NbPtIn (P-62m)

NbPtIn was built from ZrPtIn (P-62m) by replacing Zr by Nb.

Method
VASP relaxed the cell in PBEsol, with PBE PAW potentials (Nb_sv, In_d, Pt), a 450 eV cutoff, Gaussian smearing of 0.1 eV. A copy was also relaxed with the machine-learned potential MACE-MPA-0.

Computing times, on virtual CPUs of a shared Intel Xeon server
Method | k-points | One run
PBEsol (VASP) | 5×5×9 | not given
v2-sregTM (VASP) | 5×5×9 | not given
r2SCAN (GPAW) | 5×5×9 | 7 min on 8 CPUs
MACE-MPA-0 | n/a | under 1 s on 1 CPU
PBEsol+DMFT (w2dynamics) | 14×6×6 | not given
One run is the wall time to compute the 9-atom cell from scratch, at fixed geometry with those k-points, plus any analysis of its bands, orbitals and charges, which differs between methods. DMFT's k-points and times are for primitive cells, which can have fewer atoms, and one run covers its bands and all the iterations of its loop.

The cell's proportions changed by 27% as it relaxed. The density of states is a broadened average over interpolated bands, and can be 20% or more from the value at the Fermi level itself.

Properties
Method | Formation energy (eV/atom) | Volume per atom (Å³) | Bulk modulus (GPa) | Density of states at E_F (states/eV per atom)
PBEsol | −0.319 | 17.37 | n/a | 0.81
MACE-MPA-0 | −0.318 | 17.78 | 151 | n/a

It has no band gap in PBEsol, and the states at the Fermi level are mainly Nb d and Pt d. Dynamical mean-field theory (PBEsol+DMFT in w2dynamics; U = 3 eV and J = 0.48 eV on Nb d) describes the paramagnet at 600 K. Such results depend on U and J. The paramagnet is a Fermi liquid. It has a mass enhancement of 1.1 and no large unscreened d moment.

Stability
At 0 K, MACE-MPA-0 finds no imaginary vibration in a supercell of 36 atoms.

Structure
Hexagonal, P-62m (No. 189), with a = 7.793 Å, c = 2.973 Å
Nb 3f (0, 0.6281, 0)
In 3g (0, 0.2931, 1/2)
Pt 1a (0, 0, 0), 2d (1/3, 2/3, 1/2)